Relaxed structures: Zr2Ta2AlC3

One point defect at a time was put into Zr2Ta2AlC3: Al vacancy (next to 6 Al and 6 Zr); Ta-on-Zr antisite (site 2 of 4); Al-on-Ta antisite (site 4 of 4). The perfect cell has 48 atoms. Its lattice was held, and the atoms relaxed.

A neutral Al vacancy (next to 6 Al and 6 Zr) in Zr2Ta2AlC3 (P3m1), 48-atom cell, relaxed in r2SCAN:
{"group": "P31m", "cell": {"a": 5.573, "c": 24.792}, "sites": [["Al", "2b", "1/3", "2/3", 0.7489], ["Al", "3c", 0, 0.3317, 0.2569], ["C", "1a", 0, 0, 0.1107], ["C", "1a", 0, 0, 0.3943], ["C", "2b", "1/3", "2/3", 0.1106], ["C", "2b", "1/3", "2/3", 0.3943], ["C", "3c", 0, 0.3352, 0.6009], ["C", "3c", 0, 0.3358, 0.894], ["C", "3c", 0, 0.6675, 0.4977], ["C", "3c", 0, 0.668, 0.9965], ["Ta", "1a", 0, 0, 0.5516], ["Ta", "1a", 0, 0, 0.9469], ["Ta", "2b", "1/3", "2/3", 0.5515], ["Ta", "2b", "1/3", "2/3", 0.9464], ["Ta", "3c", 0, 0.3334, 0.4455], ["Ta", "3c", 0, 0.6666, 0.3468], ["Zr", "3c", 0, 0.3337, 0.0517], ["Zr", "3c", 0, 0.6646, 0.6542], ["Zr", "3c", 0, 0.6654, 0.8432], ["Zr", "3c", 0, 0.6668, 0.1607]]}

A neutral Al vacancy (next to 6 Al and 6 Zr) in Zr2Ta2AlC3 (P3m1), 48-atom cell, relaxed in PBEsol:
{"group": "P31m", "cell": {"a": 5.54, "c": 24.637}, "sites": [["Al", "2b", "1/3", "2/3", 0.749], ["Al", "3c", 0, 0.332, 0.2564], ["C", "1a", 0, 0, 0.1104], ["C", "1a", 0, 0, 0.3942], ["C", "2b", "1/3", "2/3", 0.1104], ["C", "2b", "1/3", "2/3", 0.3943], ["C", "3c", 0, 0.3352, 0.6015], ["C", "3c", 0, 0.3356, 0.8939], ["C", "3c", 0, 0.6674, 0.498], ["C", "3c", 0, 0.6676, 0.9966], ["Ta", "1a", 0, 0, 0.5518], ["Ta", "1a", 0, 0, 0.9467], ["Ta", "2b", "1/3", "2/3", 0.5516], ["Ta", "2b", "1/3", "2/3", 0.9465], ["Ta", "3c", 0, 0.3334, 0.4457], ["Ta", "3c", 0, 0.6666, 0.3469], ["Zr", "3c", 0, 0.3336, 0.0514], ["Zr", "3c", 0, 0.665, 0.6544], ["Zr", "3c", 0, 0.6656, 0.8434], ["Zr", "3c", 0, 0.6668, 0.1601]]}

A neutral Al vacancy (next to 6 Al and 6 Zr) in Zr2Ta2AlC3 (P3m1), 48-atom cell, relaxed in r2SCAN+SOC:
{"group": "P31m", "cell": {"a": 5.573, "c": 24.779}, "sites": [["Al", "2b", "1/3", "2/3", 0.7488], ["Al", "3c", 0, 0.3317, 0.257], ["C", "1a", 0, 0, 0.1107], ["C", "1a", 0, 0, 0.3943], ["C", "2b", "1/3", "2/3", 0.1106], ["C", "2b", "1/3", "2/3", 0.3943], ["C", "3c", 0, 0.3352, 0.6009], ["C", "3c", 0, 0.3358, 0.8939], ["C", "3c", 0, 0.6675, 0.4977], ["C", "3c", 0, 0.668, 0.9965], ["Ta", "1a", 0, 0, 0.5516], ["Ta", "1a", 0, 0, 0.9468], ["Ta", "2b", "1/3", "2/3", 0.5515], ["Ta", "2b", "1/3", "2/3", 0.9464], ["Ta", "3c", 0, 0.3334, 0.4455], ["Ta", "3c", 0, 0.6666, 0.3469], ["Zr", "3c", 0, 0.3337, 0.0517], ["Zr", "3c", 0, 0.6645, 0.6542], ["Zr", "3c", 0, 0.6655, 0.8432], ["Zr", "3c", 0, 0.6668, 0.1607]]}

A neutral Ta-on-Zr antisite (site 2 of 4) in Zr2Ta2AlC3 (P3m1), 48-atom cell, relaxed in r2SCAN:
{"group": "P31m", "cell": {"a": 5.573, "c": 24.792}, "sites": [["Al", "3c", 0, 0.3108, 0.7468], ["Al", "3c", 0, 0.6663, 0.2571], ["C", "1a", 0, 0, 0.4985], ["C", "1a", 0, 0, 0.9966], ["C", "2b", "1/3", "2/3", 0.4981], ["C", "2b", "1/3", "2/3", 0.9964], ["C", "3c", 0, 0.3333, 0.3947], ["C", "3c", 0, 0.3334, 0.1107], ["C", "3c", 0, 0.6651, 0.8941], ["C", "3c", 0, 0.6709, 0.602], ["Ta", "1a", 0, 0, 0.3471], ["Ta", "1a", 0, 0, 0.6501], ["Ta", "2b", "1/3", "2/3", 0.3471], ["Ta", "3c", 0, 0.3342, 0.9467], ["Ta", "3c", 0, 0.3371, 0.552], ["Ta", "3c", 0, 0.6666, 0.4457], ["Zr", "1a", 0, 0, 0.1608], ["Zr", "1a", 0, 0, 0.8447], ["Zr", "2b", "1/3", "2/3", 0.1607], ["Zr", "2b", "1/3", "2/3", 0.6551], ["Zr", "2b", "1/3", "2/3", 0.8416], ["Zr", "3c", 0, 0.6666, 0.0517]]}

A neutral Ta-on-Zr antisite (site 2 of 4) in Zr2Ta2AlC3 (P3m1), 48-atom cell, relaxed in PBEsol:
{"group": "P31m", "cell": {"a": 5.54, "c": 24.637}, "sites": [["Al", "3c", 0, 0.3133, 0.7471], ["Al", "3c", 0, 0.6664, 0.2566], ["C", "1a", 0, 0, 0.4986], ["C", "1a", 0, 0, 0.9967], ["C", "2b", "1/3", "2/3", 0.4982], ["C", "2b", "1/3", "2/3", 0.9966], ["C", "3c", 0, 0.3333, 0.3945], ["C", "3c", 0, 0.3334, 0.1105], ["C", "3c", 0, 0.6653, 0.894], ["C", "3c", 0, 0.6707, 0.6024], ["Ta", "1a", 0, 0, 0.3471], ["Ta", "1a", 0, 0, 0.6503], ["Ta", "2b", "1/3", "2/3", 0.3471], ["Ta", "3c", 0, 0.334, 0.9468], ["Ta", "3c", 0, 0.3367, 0.552], ["Ta", "3c", 0, 0.6666, 0.4459], ["Zr", "1a", 0, 0, 0.1603], ["Zr", "1a", 0, 0, 0.8449], ["Zr", "2b", "1/3", "2/3", 0.1602], ["Zr", "2b", "1/3", "2/3", 0.6549], ["Zr", "2b", "1/3", "2/3", 0.8422], ["Zr", "3c", 0, 0.6666, 0.0515]]}

A neutral Ta-on-Zr antisite (site 2 of 4) in Zr2Ta2AlC3 (P3m1), 48-atom cell, relaxed in r2SCAN+SOC:
{"group": "P31m", "cell": {"a": 5.573, "c": 24.779}, "sites": [["Al", "3c", 0, 0.3105, 0.7468], ["Al", "3c", 0, 0.6663, 0.2571], ["C", "1a", 0, 0, 0.4985], ["C", "1a", 0, 0, 0.9966], ["C", "2b", "1/3", "2/3", 0.4981], ["C", "2b", "1/3", "2/3", 0.9964], ["C", "3c", 0, 0.3333, 0.3947], ["C", "3c", 0, 0.3334, 0.1107], ["C", "3c", 0, 0.6651, 0.894], ["C", "3c", 0, 0.6708, 0.602], ["Ta", "1a", 0, 0, 0.3472], ["Ta", "1a", 0, 0, 0.65], ["Ta", "2b", "1/3", "2/3", 0.3471], ["Ta", "3c", 0, 0.3342, 0.9466], ["Ta", "3c", 0, 0.3371, 0.552], ["Ta", "3c", 0, 0.6666, 0.4457], ["Zr", "1a", 0, 0, 0.1608], ["Zr", "1a", 0, 0, 0.8447], ["Zr", "2b", "1/3", "2/3", 0.1607], ["Zr", "2b", "1/3", "2/3", 0.6551], ["Zr", "2b", "1/3", "2/3", 0.8416], ["Zr", "3c", 0, 0.6666, 0.0517]]}

A neutral Al-on-Ta antisite (site 4 of 4) in Zr2Ta2AlC3 (P3m1), 48-atom cell, relaxed in r2SCAN:
{"group": "P31m", "cell": {"a": 5.573, "c": 24.792}, "sites": [["Al", "1a", 0, 0, 0.5502], ["Al", "1a", 0, 0, 0.7478], ["Al", "2b", "1/3", "2/3", 0.7473], ["Al", "3c", 0, 0.3331, 0.2578], ["C", "1a", 0, 0, 0.1116], ["C", "1a", 0, 0, 0.3938], ["C", "2b", "1/3", "2/3", 0.1117], ["C", "2b", "1/3", "2/3", 0.3947], ["C", "3c", 0, 0.3329, 0.5987], ["C", "3c", 0, 0.3332, 0.8951], ["C", "3c", 0, 0.6666, 0.9975], ["C", "3c", 0, 0.6729, 0.4973], ["Ta", "1a", 0, 0, 0.9476], ["Ta", "2b", "1/3", "2/3", 0.5494], ["Ta", "2b", "1/3", "2/3", 0.9478], ["Ta", "3c", 0, 0.3306, 0.4464], ["Ta", "3c", 0, 0.666, 0.3474], ["Zr", "3c", 0, 0.3331, 0.0526], ["Zr", "3c", 0, 0.6661, 0.844], ["Zr", "3c", 0, 0.6667, 0.1615], ["Zr", "3c", 0, 0.6698, 0.6508]]}

A neutral Al-on-Ta antisite (site 4 of 4) in Zr2Ta2AlC3 (P3m1), 48-atom cell, relaxed in PBEsol:
{"group": "P31m", "cell": {"a": 5.54, "c": 24.637}, "sites": [["Al", "1a", 0, 0, 0.5502], ["Al", "1a", 0, 0, 0.7479], ["Al", "2b", "1/3", "2/3", 0.7474], ["Al", "3c", 0, 0.333, 0.2573], ["C", "1a", 0, 0, 0.1114], ["C", "1a", 0, 0, 0.3938], ["C", "2b", "1/3", "2/3", 0.1115], ["C", "2b", "1/3", "2/3", 0.3947], ["C", "3c", 0, 0.3328, 0.5992], ["C", "3c", 0, 0.3332, 0.895], ["C", "3c", 0, 0.6666, 0.9976], ["C", "3c", 0, 0.673, 0.4976], ["Ta", "1a", 0, 0, 0.9477], ["Ta", "2b", "1/3", "2/3", 0.5493], ["Ta", "2b", "1/3", "2/3", 0.9478], ["Ta", "3c", 0, 0.3313, 0.4465], ["Ta", "3c", 0, 0.6658, 0.3475], ["Zr", "3c", 0, 0.3332, 0.0524], ["Zr", "3c", 0, 0.6662, 0.8443], ["Zr", "3c", 0, 0.6667, 0.161], ["Zr", "3c", 0, 0.6697, 0.6507]]}

A neutral Al-on-Ta antisite (site 4 of 4) in Zr2Ta2AlC3 (P3m1), 48-atom cell, relaxed in r2SCAN+SOC:
{"group": "P31m", "cell": {"a": 5.573, "c": 24.779}, "sites": [["Al", "1a", 0, 0, 0.5502], ["Al", "1a", 0, 0, 0.7478], ["Al", "2b", "1/3", "2/3", 0.7473], ["Al", "3c", 0, 0.3332, 0.2579], ["C", "1a", 0, 0, 0.1116], ["C", "1a", 0, 0, 0.3938], ["C", "2b", "1/3", "2/3", 0.1117], ["C", "2b", "1/3", "2/3", 0.3947], ["C", "3c", 0, 0.3329, 0.5987], ["C", "3c", 0, 0.3332, 0.8951], ["C", "3c", 0, 0.6666, 0.9975], ["C", "3c", 0, 0.673, 0.4973], ["Ta", "1a", 0, 0, 0.9476], ["Ta", "2b", "1/3", "2/3", 0.5493], ["Ta", "2b", "1/3", "2/3", 0.9478], ["Ta", "3c", 0, 0.3306, 0.4463], ["Ta", "3c", 0, 0.666, 0.3474], ["Zr", "3c", 0, 0.3331, 0.0526], ["Zr", "3c", 0, 0.6661, 0.844], ["Zr", "3c", 0, 0.6667, 0.1615], ["Zr", "3c", 0, 0.6698, 0.6508]]}
